Relaxed structures: FeAl

In FeAl, one Fe atom in 16 was replaced by Nb or Ir. All runs used one cell of 32 atoms, in which the atoms and the lattice relaxed.

Nb substituting for Fe in FeAl (Pm-3m), 1 in 16, spin-polarized, relaxed in r2SCAN (doubtful):
{"group": "Fm-3m", "cell": {"a": 11.797}, "sites": [["Al", "32f", 0.1286, 0.1286, 0.3714], ["Al", "32f", 0.1334, 0.1334, 0.1334], ["Fe", "4b", 0, 0, 0.5], ["Fe", "8c", 0.25, 0.25, 0.25], ["Fe", "24d", 0, 0.25, 0.25], ["Fe", "24e", 0, 0, 0.2476], ["Nb", "4a", 0, 0, 0]]}

Nb substituting for Fe in FeAl (Pm-3m), 1 in 16, spin-polarized, relaxed in PBEsol:
{"group": "Fm-3m", "cell": {"a": 11.478}, "sites": [["Al", "32f", 0.1236, 0.1236, 0.3764], ["Al", "32f", 0.1328, 0.1328, 0.1328], ["Fe", "4b", 0, 0, 0.5], ["Fe", "8c", 0.25, 0.25, 0.25], ["Fe", "24d", 0, 0.25, 0.25], ["Fe", "24e", 0, 0, 0.2418], ["Nb", "4a", 0, 0, 0]]}

Ir substituting for Fe in FeAl (Pm-3m), 1 in 16, spin-polarized, relaxed in r2SCAN (doubtful):
{"group": "Fm-3m", "cell": {"a": 11.675}, "sites": [["Al", "32f", 0.1252, 0.1252, 0.3748], ["Al", "32f", 0.127, 0.127, 0.127], ["Fe", "4b", 0, 0, 0.5], ["Fe", "8c", 0.25, 0.25, 0.25], ["Fe", "24d", 0, 0.25, 0.25], ["Fe", "24e", 0, 0, 0.2493], ["Ir", "4a", 0, 0, 0]]}

Ir substituting for Fe in FeAl (Pm-3m), 1 in 16, spin-polarized, relaxed in PBEsol:
{"group": "Fm-3m", "cell": {"a": 11.423}, "sites": [["Al", "32f", 0.1251, 0.1251, 0.3749], ["Al", "32f", 0.1274, 0.1274, 0.1274], ["Fe", "4b", 0, 0, 0.5], ["Fe", "8c", 0.25, 0.25, 0.25], ["Fe", "24d", 0, 0.25, 0.25], ["Fe", "24e", 0, 0, 0.2515], ["Ir", "4a", 0, 0, 0]]}
